Relaxed structures from a DFT study of Al on Hf's site in HfSiO4 (I41/amd)

They can include metastable forms and reference structures, such as a clean host or a free molecule. Learned potentials proposed many of the starting structures, and made any amorphous part.

A periodic cell (AlHf15O64Si16, charge -1), relaxed in r2SCAN:
96
Lattice="6.5812 -6.5812 5.9708 6.5812 6.5812 5.9708 -6.5812 -6.5812 5.9708" pbc="T T T"
O -1.221 -1.647 2.658
O 1.221 -1.647 2.658
Si 0 -1.65 3.731
Hf 3.296 1.641 3.74
O 3.337 -2.864 4.165
O 3.34 -0.436 4.164
O 0 -2.866 4.811
O 0 -0.436 4.813
Hf 0 -4.944 5.223
Si 3.403 -1.649 5.264
O -4.504 -4.946 5.64
O -2.072 -4.936 5.646
O 2.072 -4.936 5.646
O 4.504 -4.945 5.64
O 2.072 1.636 5.646
O 4.505 1.647 5.64
O 2.136 -1.649 6.309
O 4.624 -1.649 6.347
Si -3.294 -4.94 6.723
Si 3.294 -4.94 6.723
Hf 0 -1.649 6.711
Si 3.295 1.641 6.723
Hf 6.581 4.932 6.72
Al 6.583 -1.644 6.993
O 0 -6.144 7.145
O 6.582 -6.103 7.138
O 0 -3.714 7.116
O 6.582 -3.613 7.134
O 6.582 0.313 7.129
O 6.582 2.804 7.138
O -3.293 -6.157 7.805
O 3.293 -6.158 7.805
O -3.303 -3.725 7.802
O 3.303 -3.725 7.802
O 3.3 0.426 7.801
O 3.295 2.86 7.804
Hf -3.274 -8.23 8.228
Hf 3.274 -8.231 8.227
Si 0 -4.918 8.214
Si 6.582 -4.856 8.195
Hf 3.324 -1.649 8.207
Si 6.581 1.554 8.191
O -1.214 -8.236 8.605
O 1.214 -8.236 8.605
O -1.218 -1.649 8.617
O 1.218 -1.649 8.617
O 5.369 -1.653 8.67
O 7.791 -1.653 8.668
O -1.229 -4.882 9.273
O 1.229 -4.882 9.273
O 5.367 -4.909 9.292
O 7.796 -4.909 9.292
O 5.367 1.605 9.29
O 7.796 1.606 9.289
Si 0 -8.229 9.715
Hf 3.287 -4.94 9.709
Si 6.581 -1.653 9.743
Si 0 -1.647 9.708
Hf 3.289 1.641 9.707
Hf 9.875 1.641 9.709
O 3.245 -9.445 10.136
O 3.242 -7.017 10.135
O 3.29 -2.868 10.126
O 9.872 -2.867 10.126
O 3.289 -0.431 10.126
O 9.873 -0.431 10.125
O 0 -6.927 10.638
O 0 -9.516 10.661
O 0 -2.862 10.797
O 6.581 -2.87 10.819
O 0 -0.43 10.795
O 6.582 -0.433 10.818
Hf -0.001 -11.467 11.194
Si 3.179 -8.231 11.235
Hf -0.001 -4.985 11.193
Hf 6.582 -4.938 11.198
Si 3.286 -1.649 11.203
Si 9.877 -1.649 11.202
O 2.077 -4.934 11.61
O 4.509 -4.945 11.617
O 1.958 -8.23 12.317
O 4.445 -8.231 12.281
O 2.072 -1.648 12.285
O 4.505 -1.649 12.28
O 8.658 -1.649 12.28
O 11.091 -1.648 12.285
Si 3.287 -4.94 12.693
Hf 6.582 -1.649 12.716
O 6.581 -6.166 13.093
O 6.581 -3.736 13.114
O 3.28 -6.155 13.772
O 3.286 -3.722 13.775
Hf 3.258 -8.231 14.18
Si 6.582 -4.959 14.187
O 5.353 -4.986 15.246
O 7.81 -4.986 15.247

A periodic cell (AlHf15O64Si16, charge +1), relaxed in r2SCAN:
96
Lattice="6.5812 -6.5812 5.9708 6.5812 6.5812 5.9708 -6.5812 -6.5812 5.9708" pbc="T T T"
O -1.209 -1.664 2.663
O 1.225 -1.645 2.681
Si -0.004 -1.651 3.746
Hf 3.287 1.623 3.744
O 3.36 -2.851 4.155
O 3.331 -0.433 4.173
O -0.027 -0.448 4.84
O -0.021 -2.846 4.855
Hf -0.003 -4.941 5.22
Si 3.41 -1.649 5.254
O -2.078 -4.909 5.65
O 2.07 -4.885 5.632
O 4.503 -4.936 5.626
O 2.085 1.633 5.644
O 4.523 1.628 5.637
O -4.512 -4.903 5.653
O 2.158 -1.658 6.319
O 4.645 -1.624 6.321
Si -3.295 -4.911 6.735
Si 3.294 -4.912 6.707
Hf 0.114 -1.654 6.712
Si 3.308 1.632 6.722
Hf 6.613 4.956 6.75
O 0.037 -6.146 7.113
O 6.585 -6.092 7.141
O 6.566 -3.589 7.128
Al 6.36 -1.663 7.098
O 6.505 0.339 7.109
O 6.59 2.819 7.127
O -0.027 -3.709 7.159
O -3.286 -6.142 7.808
O 3.292 -6.137 7.77
O -3.311 -3.71 7.842
O 3.316 -3.698 7.797
O 3.311 0.416 7.803
O 3.32 2.854 7.794
Hf -3.273 -8.217 8.231
Hf 3.312 -8.221 8.168
Si 0.016 -4.95 8.215
Si 6.588 -4.839 8.191
Hf 3.316 -1.633 8.249
Si 6.562 1.57 8.193
O 1.24 -8.317 8.527
O 7.809 -1.644 8.541
O -1.189 -8.097 8.647
O 1.248 -1.653 8.622
O -1.169 -1.645 8.592
O 5.378 -1.646 8.703
O -1.174 -5.034 9.335
O 1.233 -4.911 9.293
O 5.377 -4.884 9.291
O 7.798 -4.908 9.291
O 5.358 1.628 9.299
O 7.783 1.62 9.279
Si 0.055 -8.412 9.614
Hf 3.309 -4.899 9.689
Si 0.032 -1.65 9.705
Si 6.654 -1.648 9.714
Hf 3.273 1.645 9.711
Hf 9.873 1.662 9.701
O 3.253 -6.973 10.033
O 3.137 -9.422 10.098
O 3.292 -2.847 10.136
O 3.292 -0.42 10.14
O 9.898 -0.431 10.148
O 9.933 -2.865 10.153
O -0.096 -9.634 10.569
O 0.49 -7.16 10.737
O 0.013 -2.871 10.786
O 6.658 -2.858 10.793
O 0.022 -0.458 10.804
O 6.653 -0.431 10.783
Si 3.027 -8.155 11.083
Hf -0.011 -11.534 11.188
Hf 0.023 -4.887 11.225
Hf 6.582 -4.937 11.194
Si 3.306 -1.634 11.221
Si 9.919 -1.644 11.226
O 4.507 -4.959 11.614
O 2.079 -4.941 11.619
O 1.378 -7.875 11.727
O 3.992 -8.223 12.345
O 2.093 -1.643 12.305
O 4.533 -1.641 12.286
O 8.692 -1.646 12.269
O 11.132 -1.641 12.294
Si 3.294 -4.947 12.704
Hf 6.608 -1.645 12.667
O 6.592 -6.186 13.073
O 6.549 -3.739 13.117
O 3.227 -6.162 13.79
O 3.315 -3.717 13.777
Si 6.571 -4.984 14.175
Hf 3.349 -8.217 14.321
O 5.338 -5.069 15.224
O 7.804 -5.018 15.234

A periodic cell (AlHf15O64Si16, charge -1), relaxed in r2SCAN:
96
Lattice="6.5812 -6.5812 5.9708 6.5812 6.5812 5.9708 -6.5812 -6.5812 5.9708" pbc="T T T"
O -1.218 -1.647 2.651
O 1.22 -1.644 2.654
Si 0.001 -1.646 3.728
Hf 3.294 1.644 3.733
O 3.334 -2.86 4.155
O 3.335 -0.433 4.156
O 0 -2.862 4.809
O -0.001 -0.43 4.809
Hf -0.001 -4.944 5.216
Si 3.399 -1.647 5.254
O -4.505 -4.943 5.634
O -2.073 -4.934 5.64
O 2.071 -4.934 5.639
O 4.503 -4.942 5.633
O 2.071 1.639 5.639
O 4.504 1.649 5.634
O 2.14 -1.646 6.304
O 4.627 -1.648 6.329
Si -3.294 -4.936 6.717
Si 3.292 -4.938 6.716
Hf 0 -1.647 6.71
Si 3.293 1.644 6.716
Hf 6.581 4.934 6.716
Al 6.584 -1.64 6.851
O 0 -6.144 7.132
O 6.581 -6.099 7.131
O 0.001 -3.713 7.117
O 6.582 -3.611 7.117
O 6.579 0.323 7.121
O 6.582 2.807 7.128
O -3.293 -6.154 7.799
O 3.295 -6.156 7.796
O -3.299 -3.722 7.796
O 3.296 -3.723 7.797
O 3.299 0.43 7.796
O 3.291 2.864 7.796
Hf -3.276 -8.227 8.221
Hf 3.277 -8.228 8.218
Si 0 -4.923 8.208
Si 6.581 -4.847 8.185
Hf 3.328 -1.646 8.205
Si 6.58 1.56 8.187
O -1.212 -8.223 8.603
O 1.215 -8.224 8.603
O -1.219 -1.647 8.613
O 1.216 -1.646 8.611
O 5.346 -1.648 8.676
O 7.801 -1.645 8.658
O -1.225 -4.904 9.274
O 1.225 -4.907 9.274
O 5.367 -4.902 9.282
O 7.796 -4.903 9.281
O 5.366 1.615 9.283
O 7.796 1.613 9.281
Si 0.002 -8.229 9.709
Hf 3.288 -4.936 9.701
Si -0.001 -1.647 9.701
Si 6.579 -1.645 9.715
Hf 3.289 1.643 9.701
Hf 9.872 1.644 9.703
O 3.248 -9.442 10.127
O 3.253 -7.013 10.126
O 3.277 -2.869 10.124
O 9.876 -2.867 10.121
O 3.28 -0.426 10.123
O 9.877 -0.426 10.121
O 0.002 -9.504 10.677
O 0.007 -6.965 10.698
O 0.001 -2.865 10.789
O 6.584 -2.861 10.803
O -0.001 -0.43 10.789
O 6.582 -0.43 10.803
Hf -0.001 -11.473 11.191
Si 3.189 -8.228 11.224
Hf -0.001 -4.985 11.192
Hf 6.581 -4.928 11.187
Si 3.283 -1.647 11.196
Si 9.877 -1.647 11.195
O 2.076 -4.935 11.605
O 4.509 -4.938 11.609
O 1.961 -8.23 12.298
O 4.446 -8.228 12.275
O 2.07 -1.645 12.281
O 4.503 -1.647 12.273
O 8.658 -1.646 12.272
O 11.091 -1.646 12.278
Si 3.288 -4.938 12.687
Hf 6.582 -1.644 12.698
O 6.579 -6.161 13.087
O 6.582 -3.728 13.105
O 3.284 -6.153 13.765
O 3.288 -3.719 13.768
Hf 3.251 -8.228 14.177
Si 6.581 -4.952 14.179
O 5.354 -4.973 15.242
O 7.808 -4.974 15.243

A periodic cell (AlHf15O64Si16, charge -1), relaxed in r2SCAN:
96
Lattice="6.5812 -6.5812 5.9708 6.5812 6.5812 5.9708 -6.5812 -6.5812 5.9708" pbc="T T T"
O -1.218 -1.647 2.653
O 1.219 -1.646 2.654
Si 0.001 -1.646 3.731
Hf 3.293 1.646 3.732
O 3.328 -2.861 4.152
O 3.326 -0.431 4.153
O 0 -2.864 4.809
O 0 -0.427 4.808
Hf 0 -4.947 5.215
Si 3.385 -1.647 5.249
O -4.503 -4.938 5.636
O -2.071 -4.934 5.638
O 2.071 -4.933 5.638
O 4.503 -4.938 5.635
O 2.071 1.641 5.637
O 4.503 1.644 5.636
O 2.129 -1.647 6.301
O 4.614 -1.646 6.323
Si -3.291 -4.937 6.717
Si 3.291 -4.936 6.716
Hf 0.001 -1.646 6.713
Al 6.585 -1.636 6.709
Si 3.291 1.644 6.717
Hf 6.581 4.935 6.719
O 0 -6.147 7.129
O 6.582 -6.099 7.131
O 0 -3.715 7.124
O 6.582 -3.612 7.108
O 6.582 0.324 7.113
O 6.582 2.807 7.13
O -3.294 -6.156 7.796
O 3.295 -6.156 7.795
O -3.29 -3.724 7.798
O 3.29 -3.724 7.798
O 3.29 0.431 7.798
O 3.293 2.864 7.795
Hf -3.279 -8.227 8.219
Hf 3.281 -8.227 8.218
Si 0.001 -4.929 8.209
Si 6.581 -4.842 8.182
Hf 3.335 -1.646 8.206
Si 6.581 1.554 8.185
O -1.213 -8.223 8.605
O 1.215 -8.224 8.605
O -1.218 -1.645 8.614
O 1.217 -1.646 8.614
O 5.333 -1.645 8.685
O 7.822 -1.644 8.674
O -1.222 -4.926 9.279
O 1.223 -4.926 9.28
O 5.367 -4.899 9.279
O 7.797 -4.9 9.279
O 5.366 1.61 9.281
O 7.796 1.61 9.28
Si 0.001 -8.229 9.704
Hf 3.289 -4.935 9.701
Si 0 -1.647 9.702
Si 6.581 -1.646 9.699
Hf 3.289 1.643 9.701
Hf 9.874 1.642 9.703
O 3.256 -9.442 10.122
O 3.257 -7.013 10.124
O 3.272 -2.869 10.127
O 9.887 -2.869 10.125
O 3.272 -0.423 10.127
O 9.887 -0.424 10.125
O 0.001 -9.479 10.714
O 0.002 -6.994 10.737
O 0 -2.866 10.79
O 6.583 -2.86 10.798
O 0.001 -0.43 10.791
O 6.583 -0.432 10.799
Hf -0.001 -11.475 11.197
Si 3.201 -8.228 11.219
Hf -0.001 -4.981 11.198
Hf 6.582 -4.926 11.185
Si 3.281 -1.646 11.197
Si 9.881 -1.646 11.195
O 2.078 -4.937 11.606
O 4.51 -4.939 11.607
O 1.97 -8.227 12.291
O 4.454 -8.228 12.273
O 2.069 -1.646 12.283
O 4.502 -1.647 12.273
O 8.662 -1.646 12.274
O 11.094 -1.646 12.281
Si 3.291 -4.937 12.687
Hf 6.582 -1.644 12.687
O 6.582 -6.158 13.091
O 6.581 -3.725 13.102
O 3.291 -6.15 13.767
O 3.289 -3.718 13.766
Hf 3.247 -8.227 14.177
Si 6.582 -4.947 14.178
O 5.358 -4.957 15.247
O 7.805 -4.956 15.248

A periodic cell (AlHf41O168Si42, charge -1), relaxed in r2SCAN:
252
Lattice="-13.1625 0 5.9708 -6.5812 -13.1625 0 3.2906 3.2906 14.927" pbc="T T T"
O -4.634 -8.226 0.371
Si -3.292 -4.935 0.745
O -6.581 -12.657 1.162
O -6.582 -10.176 1.156
O -9.873 -12.735 1.825
O -3.292 -6.146 1.831
O -3.29 -3.718 1.825
Si -6.583 -11.414 2.219
Si -6.581 -5.041 2.219
Hf -3.29 -1.645 2.237
O -5.365 -1.666 2.648
O -1.214 -1.624 2.648
O -7.796 -8.228 2.697
O -5.379 -8.227 2.695
O -11.949 -11.525 3.319
O -7.796 -11.47 3.315
O -5.372 -11.468 3.316
O -7.793 -4.986 3.316
O -5.369 -4.985 3.316
Hf -9.868 -11.511 3.728
Hf -9.866 -4.942 3.73
Hf -3.295 -4.941 3.729
Si -6.582 -1.659 3.727
Si -6.587 -8.227 3.769
O -9.871 -2.864 4.146
O -3.288 -2.862 4.143
O -3.29 -0.428 4.143
O -9.883 -9.445 4.154
O -9.883 -7.008 4.153
O -3.293 -7.007 4.152
O -13.177 -9.44 4.812
O -6.588 -9.44 4.85
O -13.177 -7.009 4.813
O -6.587 -7.014 4.849
O -6.582 -2.871 4.808
O -6.583 -0.437 4.803
O 0.002 -0.419 4.81
Hf -13.167 -11.517 5.218
Hf -6.584 -11.51 5.221
Si -9.892 -8.226 5.229
Hf -13.165 -4.921 5.225
Hf -6.58 -4.943 5.221
Si -9.87 -1.644 5.222
Si -3.288 -1.645 5.222
O -17.666 -11.518 5.631
O -15.236 -11.517 5.637
O -11.093 -11.516 5.637
O -8.658 -11.52 5.636
O -11.09 -4.932 5.64
O -8.656 -4.932 5.638
O -4.504 -4.93 5.638
O -2.068 -4.934 5.637
O -15.321 -8.225 6.304
O -11.113 -8.224 6.307
O -8.676 -8.226 6.314
O -4.51 -8.227 6.312
O -11.085 -1.635 6.304
O -8.654 -1.644 6.302
O -4.506 -1.645 6.301
O -2.07 -1.644 6.301
Si -16.456 -11.515 6.714
Si -9.876 -11.517 6.714
Hf -13.21 -8.219 6.708
Hf -6.591 -8.225 6.734
Si -9.873 -4.933 6.718
Si -3.285 -4.934 6.717
Hf -13.162 -1.595 6.715
Hf -6.58 -1.648 6.714
O -13.175 -10.297 7.126
O -6.587 -10.304 7.141
O -13.171 -6.138 7.128
O -6.586 -6.148 7.137
O -13.159 -3.696 7.131
O -6.584 -3.716 7.129
O -6.582 0.431 7.126
O 0.001 0.425 7.132
O -16.457 -10.305 7.799
O -9.878 -10.301 7.796
O -3.286 -6.153 7.794
O -9.876 -6.148 7.799
O -9.872 -3.715 7.797
O -3.284 -3.716 7.794
O -9.873 0.431 7.796
O -3.293 0.429 7.791
Si -13.168 -11.513 8.206
Hf -16.507 -8.225 8.198
Hf -9.891 -8.225 8.208
Hf -3.293 -8.226 8.21
Si -13.162 -4.918 8.207
Si -6.582 -4.93 8.213
Hf -9.871 -1.641 8.208
Hf -3.288 -1.647 8.211
Si -0.002 1.64 8.214
O -14.4 -8.222 8.61
O -11.965 -8.223 8.617
O -7.809 -8.224 8.628
O -5.373 -8.226 8.628
O -11.945 -1.622 8.618
O -7.798 -1.646 8.62
O -5.366 -1.645 8.62
O -1.208 -1.648 8.62
O -14.383 -11.516 9.287
O -11.95 -11.513 9.285
O -14.377 -4.926 9.289
O -11.944 -4.928 9.29
O -7.798 -4.93 9.291
O -5.362 -4.931 9.283
O -1.22 1.639 9.292
O 1.215 1.64 9.292
Hf -16.462 -11.509 9.699
Si -13.185 -8.224 9.693
Si -6.591 -8.227 9.707
Hf -9.863 -4.935 9.707
Hf -3.281 -4.937 9.708
Si -13.161 -1.631 9.698
Si -6.582 -1.646 9.702
Si 0.008 -1.648 9.703
Hf -3.293 1.644 9.702
O -16.458 -9.444 10.122
O -9.88 -9.443 10.115
O -9.878 -7.01 10.118
O -3.289 -7.023 10.106
O -9.871 -2.859 10.114
O -3.286 -2.85 10.108
O -9.872 -0.426 10.116
O -3.291 -0.425 10.099
O -13.175 -9.44 10.777
O -6.595 -9.448 10.78
O -13.172 -7.008 10.776
O -6.589 -7.01 10.787
O -13.158 -2.853 10.774
O -6.583 -2.861 10.784
O -6.59 -0.425 10.775
O 0.012 -0.428 10.777
Si -16.459 -8.226 11.197
Si -9.873 -8.228 11.197
Si -3.291 -8.239 11.19
Hf -13.156 -4.933 11.192
Hf -6.552 -4.936 11.208
Si -9.866 -1.644 11.196
Si -3.288 -1.634 11.191
Hf -6.585 1.643 11.193
Hf -0.001 1.643 11.2
O -17.673 -11.524 11.608
O -15.239 -11.518 11.606
O -11.074 -4.937 11.613
O -8.638 -4.938 11.613
O -4.495 -4.939 11.567
O -2.072 -4.939 11.564
O -4.509 1.636 11.609
O -2.079 1.635 11.61
O 2.076 1.655 11.61
O -4.517 -8.265 12.252
O -15.239 -8.227 12.276
O -11.09 -8.231 12.275
O -8.655 -8.23 12.276
O -11.083 -1.648 12.275
O -8.65 -1.65 12.275
O -4.516 -1.605 12.251
O -2.061 -1.603 12.251
Hf -13.165 -8.226 12.685
Hf -6.57 -8.22 12.692
Si -9.851 -4.942 12.692
Si -3.283 -4.936 12.677
Hf -6.567 -1.654 12.691
Hf -0.009 -1.654 12.69
Hf -13.158 -1.645 12.687
Si -9.874 1.641 12.687
Si -3.294 1.623 12.695
O -13.161 -10.302 13.1
O -6.588 -10.302 13.101
O -13.146 -6.152 13.095
O -6.52 -6.149 13.115
O -13.145 -3.72 13.095
O -6.519 -3.725 13.114
O -6.588 0.427 13.097
O 0.008 0.428 13.1
O -3.286 -6.217 13.631
O -3.286 -3.65 13.623
O -16.456 -10.304 13.764
O -9.874 -10.317 13.769
O -9.848 -6.159 13.773
O -9.846 -3.726 13.774
O -9.871 0.425 13.767
O -3.292 0.412 13.78
Hf -9.867 -8.244 14.182
Hf -3.29 -8.15 14.172
Si -13.138 -4.937 14.18
Si -6.452 -4.937 14.214
Hf -9.864 -1.65 14.182
Hf -3.288 -1.721 14.172
Si -6.583 1.641 14.178
Si 0 1.644 14.18
O -14.374 -8.226 14.59
O -11.943 -8.228 14.591
O -7.797 -8.231 14.595
O -5.367 -8.227 14.59
O -11.939 -1.651 14.592
O -7.795 -1.647 14.595
O -5.366 -1.646 14.59
O -1.212 -1.646 14.589
O -14.361 -4.936 15.248
O -11.919 -4.939 15.256
O -7.714 -4.939 15.265
O -5.238 -4.936 15.301
O -7.799 1.643 15.259
O -5.367 1.633 15.259
O -1.216 1.635 15.261
O 1.215 1.654 15.262
Si -13.158 -8.228 15.672
Si -6.578 -8.227 15.672
Hf -9.833 -4.946 15.672
Si -6.577 -1.647 15.673
Hf -9.874 1.644 15.675
Hf -3.292 1.593 15.671
Al -3.293 -4.937 15.947
O -9.873 -9.466 16.086
O -16.453 -9.45 16.071
O -9.863 -7.025 16.084
O -3.291 -2.989 16.083
O -9.86 -2.866 16.088
O -3.29 -0.508 16.089
O -9.871 -0.433 16.088
O -13.153 -9.449 16.744
O -13.153 -7.013 16.753
O -6.582 -7.017 16.758
O -13.151 -2.863 16.754
O -6.58 -2.857 16.759
O -6.582 -0.43 16.754
Si -9.873 -8.245 17.162
Hf -13.171 -4.938 17.172
Hf -6.538 -4.936 17.159
Si -9.87 -1.649 17.169
Hf -6.583 1.644 17.165
O -11.088 -4.939 17.576
O -8.65 -4.939 17.575
O -4.506 1.621 17.573
O -8.657 1.652 17.581
O -15.226 -8.267 18.222
O -11.09 -8.232 18.243
O -11.089 -1.647 18.247
O -8.656 -1.643 18.25
Hf -13.173 -8.22 18.659
Si -9.873 -4.934 18.654
Si -9.872 1.666 18.667
O -13.218 -6.149 19.082
O -13.219 -3.725 19.081
O -6.573 2.86 19.066
O -9.873 0.443 19.741
O -9.871 2.878 19.751
Si -13.291 -4.936 20.18
O -11.945 -1.642 20.566

A periodic cell (AlHf41O168Si42, charge +1), relaxed in r2SCAN:
252
Lattice="-13.1625 0 5.9708 -6.5812 -13.1625 0 3.2906 3.2906 14.927" pbc="T T T"
Si -3.29 -4.956 0.758
O -6.584 -12.655 1.16
O -6.607 -10.156 1.151
O -9.88 -12.728 1.833
O -3.283 -3.726 1.824
O -3.333 -6.161 1.862
Si -6.589 -11.406 2.214
Si -6.6 -5.029 2.215
Hf -3.288 -1.641 2.233
O -5.379 -8.211 2.573
O -5.366 -1.659 2.649
O -1.214 -1.624 2.642
O -7.805 -8.22 2.732
O -11.954 -11.503 3.329
O -7.798 -11.457 3.313
O -5.374 -11.466 3.308
O -7.801 -4.976 3.317
O -5.377 -4.982 3.299
Hf -9.87 -11.517 3.733
Hf -9.871 -4.934 3.735
Hf -3.301 -4.918 3.729
Si -6.581 -1.656 3.732
Si -6.533 -8.22 3.753
O -9.87 -2.863 4.147
O -3.291 -2.856 4.137
O -3.294 -0.425 4.142
O -9.887 -9.442 4.154
O -9.888 -7.009 4.156
O -3.273 -7.014 4.191
O -13.221 -9.427 4.845
O -6.521 -9.434 4.823
O -13.227 -7.03 4.838
O -6.524 -7.009 4.825
O -6.577 -2.87 4.812
O -6.587 -0.435 4.807
O 0.005 -0.418 4.802
Hf -13.175 -11.529 5.228
Hf -6.582 -11.512 5.214
Si -9.861 -8.226 5.229
Hf -13.166 -4.925 5.228
Hf -6.58 -4.934 5.219
Si -9.87 -1.645 5.226
Si -3.29 -1.641 5.221
O -17.681 -11.486 5.641
O -15.251 -11.479 5.643
O -11.098 -11.507 5.644
O -8.659 -11.516 5.634
O -11.092 -4.944 5.642
O -8.654 -4.941 5.636
O -4.5 -4.93 5.625
O -2.062 -4.933 5.629
O -11.09 -8.227 6.306
O -8.647 -8.225 6.305
O -4.494 -8.228 6.337
O -11.086 -1.642 6.305
O -8.653 -1.646 6.306
O -4.506 -1.643 6.301
O -2.071 -1.643 6.295
O -15.782 -8.22 6.372
Si -16.468 -11.487 6.727
Si -9.875 -11.514 6.717
Hf -13.101 -8.227 6.706
Hf -6.567 -8.225 6.736
Si -9.87 -4.939 6.717
Si -3.28 -4.938 6.703
Hf -13.161 -1.616 6.723
Hf -6.579 -1.649 6.722
O -13.181 -10.286 7.139
O -6.586 -10.297 7.129
O -13.169 -6.161 7.128
O -6.572 -6.15 7.132
O -13.168 -3.714 7.127
O -6.573 -3.72 7.132
O -6.584 0.436 7.125
O 0.005 0.436 7.12
O -16.504 -10.282 7.831
O -9.868 -10.295 7.796
O -9.869 -6.158 7.796
O -3.282 -6.154 7.789
O -9.867 -3.721 7.795
O -3.286 -3.72 7.781
O -9.873 0.444 7.794
O -3.293 0.432 7.799
Si -13.168 -11.515 8.211
Si -6.582 -11.516 8.206
Hf -9.844 -8.228 8.224
Hf -3.279 -8.242 8.229
Si -13.165 -4.933 8.204
Si -6.573 -4.935 8.215
Hf -9.866 -1.642 8.203
Hf -3.283 -1.642 8.203
Hf -16.423 -8.223 8.361
O -14.356 -8.223 8.58
O -11.934 -8.23 8.608
O -7.787 -8.213 8.628
O -5.361 -8.229 8.63
O -5.357 -1.655 8.621
O -11.943 -1.627 8.61
O -7.79 -1.641 8.626
O -1.208 -1.623 8.601
O -14.386 -11.518 9.288
O -11.948 -11.514 9.288
O -14.385 -4.949 9.279
O -11.944 -4.937 9.281
O -7.789 -4.938 9.293
O -5.356 -4.939 9.297
O -1.217 1.639 9.287
O 1.218 1.646 9.285
Hf -16.467 -11.535 9.704
Si -13.147 -8.23 9.692
Si -6.573 -8.222 9.712
Hf -9.86 -4.935 9.697
Hf -3.275 -4.936 9.651
Si -6.572 -1.651 9.704
Si -13.159 -1.631 9.691
Si 0.009 -1.629 9.679
Hf -3.288 1.64 9.704
O -9.863 -9.445 10.115
O -9.861 -7.016 10.115
O -3.319 -7.025 10.13
O -9.864 -2.865 10.107
O -3.247 -2.866 10.092
O -9.869 -0.435 10.108
O -3.31 -0.437 10.129
O -16.432 -9.439 10.161
O -13.166 -9.447 10.768
O -6.601 -9.447 10.776
O -13.159 -7.014 10.764
O -6.561 -7.007 10.794
O -13.16 -2.854 10.761
O -6.577 -2.865 10.79
O -6.55 -0.439 10.79
O 0.009 -0.422 10.773
Si -3.296 -8.271 11.188
Si -9.857 -8.231 11.198
Hf -13.149 -4.932 11.175
Hf -6.571 -4.933 11.211
Si -9.862 -1.652 11.189
Si -3.273 -1.668 11.192
Hf -6.581 1.638 11.194
Hf 0.004 1.657 11.191
Si -16.434 -8.228 11.25
O -2.053 -5.025 11.487
O -17.666 -11.53 11.599
O -15.232 -11.536 11.606
O -11.065 -4.94 11.601
O -8.632 -4.94 11.61
O -4.482 -4.812 11.617
O -4.504 1.639 11.612
O -2.072 1.633 11.61
O 2.077 1.639 11.605
O -4.527 -8.354 12.24
O -15.213 -8.226 12.304
O -11.077 -8.234 12.272
O -8.645 -8.228 12.279
O -4.462 -1.751 12.314
O -11.077 -1.651 12.267
O -8.644 -1.652 12.27
O -2.06 -1.629 12.274
Si -3.235 -5.125 12.578
Hf -13.143 -8.234 12.688
Hf -6.567 -8.233 12.694
Si -9.85 -4.942 12.684
Hf -6.576 -1.66 12.695
Hf -13.154 -1.634 12.671
Hf 0.012 -1.618 12.661
Si -9.869 1.634 12.683
Si -3.286 1.642 12.689
O -13.156 -10.311 13.097
O -6.594 -10.305 13.1
O -13.13 -6.156 13.071
O -6.511 -6.152 13.115
O -13.133 -3.713 13.071
O -6.537 -3.727 13.127
O -6.564 0.415 13.101
O 0.004 0.428 13.106
O -3.378 -6.351 13.532
O -2.806 -3.877 13.708
O -16.448 -10.31 13.756
O -9.865 -10.314 13.778
O -9.842 -6.157 13.769
O -9.841 -3.729 13.769
O -9.868 0.42 13.765
O -3.288 0.418 13.774
Si -13.126 -4.934 14.139
Hf -9.859 -8.236 14.18
Hf -3.305 -8.247 14.169
Si -6.471 -4.945 14.211
Hf -9.862 -1.651 14.175
Hf -3.273 -1.604 14.2
Si -6.573 1.634 14.179
Si -0.001 1.647 14.183
O -14.363 -8.224 14.6
O -11.933 -8.236 14.584
O -7.799 -8.223 14.6
O -5.372 -8.241 14.592
O -7.785 -1.655 14.591
O -5.352 -1.659 14.594
O -1.217 -1.668 14.603
O -11.934 -1.634 14.576
O -1.926 -4.586 14.695
O -14.351 -4.936 15.203
O -11.915 -4.94 15.229
O -7.712 -4.95 15.282
O -5.229 -4.919 15.273
O -7.791 1.634 15.258
O -5.356 1.63 15.259
O -1.219 1.634 15.263
O 1.215 1.654 15.263
Si -13.143 -8.239 15.672
Si -6.581 -8.224 15.677
Hf -9.832 -4.946 15.658
Si -6.572 -1.657 15.675
Hf -9.869 1.631 15.664
Hf -3.29 1.638 15.691
O -16.438 -9.462 16.052
O -9.873 -9.451 16.097
O -9.866 -7.013 16.086
Al -3.532 -4.95 16.061
O -3.371 -2.963 16.054
O -9.861 -2.879 16.085
O -3.285 -0.492 16.077
O -9.863 -0.444 16.083
O -13.138 -9.457 16.748
O -13.131 -7.019 16.744
O -13.154 -2.855 16.708
O -6.572 -7.004 16.756
O -6.578 -2.872 16.758
O -6.576 -0.44 16.755
Hf -13.147 -4.936 17.082
Si -9.876 -8.227 17.171
Hf -6.597 -4.936 17.194
Si -9.864 -1.66 17.162
Hf -6.583 1.638 17.163
O -11.104 -4.954 17.569
O -8.67 -4.94 17.599
O -8.654 1.635 17.578
O -4.504 1.623 17.575
O -15.225 -8.311 18.213
O -11.083 -1.654 18.24
O -11.093 -8.217 18.254
O -8.657 -1.666 18.253
Hf -13.179 -8.234 18.656
Si -9.907 -4.941 18.661
Si -9.871 1.635 18.658
O -13.326 -6.137 19.041
O -13.215 -3.689 18.976
O -6.576 2.862 19.074
O -9.877 0.419 19.738
O -9.865 2.839 19.755
Si -13.443 -4.872 20.025
O -11.952 -1.676 20.567
